Relaxed structures from a DFT study of La on Sn's site in SnO (P4/nmm)

They can include metastable forms and reference structures, such as a clean host or a free molecule. Learned potentials proposed many of the starting structures, and made any amorphous part.

A periodic cell (LaO24Sn23, charge +1), relaxed in r2SCAN+rVV10:
48
Lattice="7.5891 -3.7946 4.7668 3.7946 7.5891 -4.7668 -3.7946 7.5891 4.7668" pbc="T T T"
Sn 2.881 2.863 -1.19
Sn 2.881 6.685 -1.081
Sn 6.615 6.688 -1.075
Sn 2.865 10.399 -1.076
O 0.972 6.664 -0.059
O 8.504 2.845 0.002
O 0.976 2.931 -0.047
O 4.763 2.865 -0.012
O 2.886 4.791 -0.046
O 6.623 4.785 -0.048
O 10.356 4.758 -0.033
O 0.95 10.413 -0.047
O 0.95 14.148 -0.046
O 4.75 6.677 0.107
O 2.856 8.544 0.112
O 6.632 8.552 0.119
O 4.744 10.417 0.097
Sn 4.792 0.948 1.119
Sn 0.96 4.791 1.104
Sn 8.495 4.753 1.123
Sn 0.94 12.293 1.113
La 0.96 0.953 1.199
Sn 4.747 4.733 1.16
Sn 0.914 8.535 1.164
Sn 4.744 8.549 1.29
Sn 6.63 -0.918 3.579
Sn 6.627 2.855 3.566
Sn -0.918 6.616 3.578
Sn 2.846 6.624 3.594
Sn 6.6 6.62 3.597
Sn 2.841 10.432 3.583
Sn 6.602 10.411 3.605
Sn 2.829 2.82 3.697
O 4.713 -0.904 4.728
O 6.647 0.975 4.743
O 4.726 2.831 4.737
O -0.927 4.698 4.735
O 2.838 4.704 4.747
O -0.861 8.534 4.714
O 2.852 8.528 4.736
O 6.622 4.729 4.754
O 0.966 6.612 4.753
O 4.719 6.621 4.78
O 6.613 8.512 4.759
Sn 4.778 0.958 5.929
Sn 4.743 4.733 5.918
Sn 0.952 4.756 5.931
Sn 4.731 8.532 5.91

A periodic cell (LaO50Sn49, charge +1), relaxed in r2SCAN+rVV10:
100
Lattice="0 -11.3837 4.7668 -7.5891 3.7946 9.5336 -11.3837 3.7946 -4.7668" pbc="T T T"
Sn -12.338 -0.94 -1.157
Sn -8.516 -0.941 -1.159
Sn -12.314 2.866 -1.044
Sn -8.548 2.879 -1.041
O -10.427 -4.672 -0.011
O -12.338 -2.823 0.009
O -8.517 -2.825 0.006
O -4.747 -2.839 0.031
O -2.863 -0.954 0.016
O -10.425 -0.935 -0.019
O -6.637 -0.936 0.031
O -12.317 0.975 0.003
O -8.533 0.98 -0.003
O -4.753 0.97 -0.006
O -14.212 2.853 -0.001
O -10.428 2.861 0.128
Sn -10.427 -2.796 1.144
Sn -2.89 0.959 1.15
La -10.431 -6.64 1.238
Sn -6.593 -6.643 1.151
Sn -6.64 -2.84 1.175
Sn -2.848 -2.846 1.17
Sn -14.229 0.947 1.179
Sn -10.426 0.925 1.188
Sn -6.631 0.957 1.166
Sn -14.259 4.738 1.195
Sn -4.74 -8.51 3.611
Sn -0.969 -8.508 3.611
Sn -4.734 -4.73 3.632
Sn -4.755 -0.951 3.629
Sn -12.329 -0.944 3.629
Sn -8.537 -0.943 3.626
Sn -16.105 2.83 3.628
Sn -12.322 2.843 3.648
Sn -8.536 2.851 3.647
Sn -12.312 -4.764 3.725
Sn -8.55 -4.758 3.728
O -1.014 -10.429 4.758
O -6.653 -8.511 4.77
O -2.855 -8.514 4.776
O -4.735 -6.619 4.789
O -14.208 -4.759 4.768
O -6.656 -4.742 4.776
O -2.836 -4.728 4.793
O -12.321 -2.871 4.77
O -8.548 -2.866 4.775
O -4.742 -2.839 4.804
O -14.214 -0.957 4.797
O -10.432 -0.951 4.78
O -6.651 -0.956 4.793
O -16.114 0.945 4.793
O -12.325 0.946 4.791
O -8.535 0.948 4.785
O -4.749 0.942 4.78
O -14.215 2.841 4.797
O -10.427 2.845 4.801
O -6.638 2.846 4.791
O -16.108 4.722 4.778
O -12.325 4.733 4.803
O -18.022 6.57 4.757
O -12.321 -6.644 4.898
O -8.542 -6.632 4.904
O -10.433 -4.757 4.896
Sn -2.836 -6.632 5.935
Sn -14.23 -2.848 5.938
Sn -6.638 -2.835 5.949
Sn -14.219 0.947 5.948
Sn -10.43 0.947 5.941
Sn -6.645 0.947 5.941
Sn -18.022 4.695 5.913
Sn -14.223 4.739 5.94
Sn -6.605 -6.63 5.974
Sn -10.434 -2.819 5.967
Sn -10.432 -6.638 6.078
Sn -4.75 -8.542 8.391
Sn -16.097 -4.773 8.382
Sn -12.318 -4.763 8.399
Sn -8.533 -4.75 8.413
Sn -4.732 -4.744 8.41
Sn -8.551 -0.958 8.388
Sn -16.094 -0.922 8.383
Sn -12.329 -0.933 8.393
Sn -12.339 2.842 8.394
Sn -8.564 2.822 8.384
O -14.21 -4.762 9.548
O -16.055 -2.849 9.522
O -12.326 -2.849 9.525
O -6.638 -0.96 9.524
O -8.553 0.932 9.547
O -8.531 -6.639 9.571
O -4.733 -6.649 9.556
O -10.433 -4.748 9.56
O -6.63 -4.743 9.559
O -8.541 -2.847 9.553
O -14.214 -0.935 9.554
O -10.445 -0.946 9.556
Sn -10.432 -6.64 10.721
Sn -6.632 -6.643 10.715
Sn -10.436 -2.845 10.699
Sn -6.637 -2.844 10.7

A periodic cell (LaO24Sn23, charge +1), relaxed in HSE06:
48
Lattice="7.5891 -3.7946 4.7668 3.7946 7.5891 -4.7668 -3.7946 7.5891 4.7668" pbc="T T T"
Sn 2.887 2.867 -1.182
Sn 2.887 6.694 -1.076
Sn 6.607 6.698 -1.068
Sn 2.873 10.394 -1.073
O 2.886 4.799 -0.054
O 6.625 4.795 -0.054
O 0.981 6.665 -0.06
O 0.961 10.414 -0.052
O 8.507 2.849 0.001
O 0.98 2.925 -0.037
O 4.763 2.863 -0.01
O 10.362 4.76 -0.019
O 0.953 14.155 -0.033
O 4.748 6.677 0.107
O 2.855 8.546 0.111
O 6.63 8.551 0.124
O 4.742 10.415 0.1
Sn 4.792 0.946 1.113
Sn 4.746 4.734 1.14
Sn 0.961 4.792 1.091
Sn 8.493 4.755 1.114
Sn 0.916 8.537 1.147
Sn 0.943 12.292 1.099
La 0.962 0.951 1.198
Sn 4.742 8.547 1.276
Sn 6.626 -0.915 3.593
Sn 6.626 2.851 3.586
Sn -0.916 6.615 3.592
Sn 2.846 6.617 3.612
Sn 6.605 6.622 3.614
Sn 2.841 10.433 3.601
Sn 6.606 10.414 3.615
Sn 2.817 2.808 3.701
O 4.706 -0.902 4.724
O 6.646 0.973 4.747
O 4.715 2.827 4.732
O -0.926 4.691 4.727
O 2.834 4.691 4.741
O -0.865 8.538 4.723
O 2.848 8.526 4.735
O 6.621 4.729 4.755
O 0.965 6.611 4.755
O 4.72 6.619 4.781
O 6.614 8.515 4.759
Sn 4.775 0.957 5.918
Sn 4.739 4.731 5.898
Sn 0.949 4.754 5.915
Sn 4.73 8.535 5.891

A periodic cell (LaO24Sn23, net moment 1 μB), relaxed in HSE06:
48
Lattice="7.5891 -3.7946 4.7668 3.7946 7.5891 -4.7668 -3.7946 7.5891 4.7668" pbc="T T T"
Sn 2.888 2.883 -1.176
Sn 2.888 6.697 -1.091
Sn 6.592 6.693 -1.085
Sn 2.885 10.393 -1.097
O 0.972 2.949 -0.062
O 0.972 6.67 -0.056
O 0.956 10.414 -0.059
O 0.951 14.126 -0.064
O 8.506 2.843 0.008
O 4.767 2.866 0.002
O 2.891 4.791 -0.026
O 6.624 4.783 -0.03
O 10.349 4.754 -0.04
O 4.745 6.665 0.113
O 2.849 8.548 0.108
O 6.644 8.546 0.116
O 4.751 10.425 0.1
Sn 4.789 0.949 1.118
Sn 0.956 4.797 1.101
Sn 8.493 4.759 1.12
Sn 0.921 8.542 1.148
Sn 0.951 12.284 1.105
La 0.958 0.949 1.164
Sn 4.744 4.736 1.174
Sn 4.746 8.546 1.258
Sn 6.614 -0.911 3.585
Sn 6.618 2.857 3.583
Sn -0.906 6.597 3.588
Sn 2.849 6.616 3.613
Sn 6.599 6.626 3.607
Sn 2.838 10.442 3.605
Sn 6.595 10.4 3.606
Sn 2.813 2.803 3.685
O 4.71 -0.907 4.725
O 6.635 0.977 4.74
O 4.724 2.832 4.743
O 2.846 4.704 4.743
O -0.848 8.534 4.698
O 2.852 8.532 4.739
O -0.911 4.698 4.75
O 6.622 4.736 4.756
O 0.976 6.613 4.763
O 4.72 6.624 4.787
O 6.602 8.512 4.767
Sn 4.772 0.946 5.929
Sn 4.731 4.728 5.907
Sn 0.956 4.752 5.936
Sn 4.732 8.542 5.914

A periodic cell (LaO24Sn23, charge +1), relaxed in DD-RSH-CAM:
48
Lattice="7.5891 -3.7946 4.7668 3.7946 7.5891 -4.7668 -3.7946 7.5891 4.7668" pbc="T T T"
Sn 2.89 2.867 -1.159
Sn 2.886 6.693 -1.052
Sn 6.607 6.698 -1.044
Sn 2.873 10.393 -1.047
O 2.891 4.804 -0.053
O 6.624 4.796 -0.055
O 0.982 6.665 -0.061
O 0.96 10.411 -0.052
O 8.502 2.845 0.002
O 0.982 2.941 -0.037
O 4.769 2.867 -0.011
O 10.349 4.761 -0.02
O 0.954 14.141 -0.033
O 4.748 6.678 0.107
O 2.854 8.545 0.111
O 6.629 8.553 0.123
O 4.743 10.415 0.1
Sn 4.796 0.947 1.094
Sn 4.748 4.737 1.124
Sn 0.963 4.796 1.072
Sn 8.489 4.755 1.092
Sn 0.917 8.535 1.131
Sn 0.943 12.287 1.08
La 0.962 0.953 1.174
Sn 4.742 8.547 1.261
Sn 6.625 -0.912 3.615
Sn 6.625 2.853 3.596
Sn -0.911 6.615 3.614
Sn 2.845 6.618 3.623
Sn 6.604 6.618 3.626
Sn 2.841 10.431 3.614
Sn 6.604 10.412 3.639
Sn 2.817 2.809 3.724
O 4.702 -0.896 4.726
O 6.645 0.98 4.748
O 4.714 2.828 4.729
O -0.922 4.686 4.728
O 2.833 4.69 4.737
O -0.85 8.537 4.724
O 2.848 8.525 4.734
O 6.619 4.727 4.755
O 0.971 6.608 4.756
O 4.718 6.616 4.777
O 6.611 8.508 4.758
Sn 4.771 0.962 5.897
Sn 0.952 4.75 5.896
Sn 4.737 4.731 5.879
Sn 4.728 8.531 5.875

A periodic cell (LaO24Sn23, net moment 1 μB), relaxed in DD-RSH-CAM:
48
Lattice="7.5891 -3.7946 4.7668 3.7946 7.5891 -4.7668 -3.7946 7.5891 4.7668" pbc="T T T"
Sn 2.885 2.879 -1.153
Sn 2.899 6.7 -1.069
Sn 6.589 6.706 -1.068
Sn 2.896 10.386 -1.077
O 0.972 2.961 -0.058
O 0.977 6.672 -0.058
O 0.959 10.411 -0.063
O 0.951 14.112 -0.061
O 8.502 2.84 0.01
O 4.771 2.87 -0.003
O 2.898 4.794 -0.028
O 6.627 4.789 -0.036
O 10.333 4.757 -0.037
O 4.751 6.666 0.122
O 2.849 8.547 0.118
O 6.643 8.55 0.126
O 4.754 10.426 0.111
La 0.958 0.947 1.133
Sn 4.79 0.948 1.088
Sn 4.748 4.739 1.148
Sn 0.959 4.799 1.071
Sn 8.489 4.763 1.093
Sn 0.921 8.541 1.132
Sn 0.954 12.28 1.076
Sn 4.747 8.547 1.25
Sn 6.615 -0.911 3.607
Sn 6.615 2.856 3.603
Sn -0.908 6.602 3.613
Sn 2.846 6.612 3.631
Sn 6.596 6.623 3.629
Sn 2.84 10.441 3.625
Sn 6.596 10.402 3.632
Sn 2.806 2.798 3.704
O 4.707 -0.897 4.725
O 6.631 0.982 4.74
O 4.719 2.833 4.739
O -0.904 4.693 4.745
O 2.844 4.7 4.742
O -0.835 8.535 4.707
O 2.849 8.529 4.738
O 6.62 4.734 4.756
O 0.979 6.606 4.763
O 4.715 6.618 4.785
O 6.596 8.506 4.766
Sn 4.769 0.951 5.91
Sn 0.955 4.749 5.919
Sn 4.727 4.725 5.885
Sn 4.729 8.537 5.891
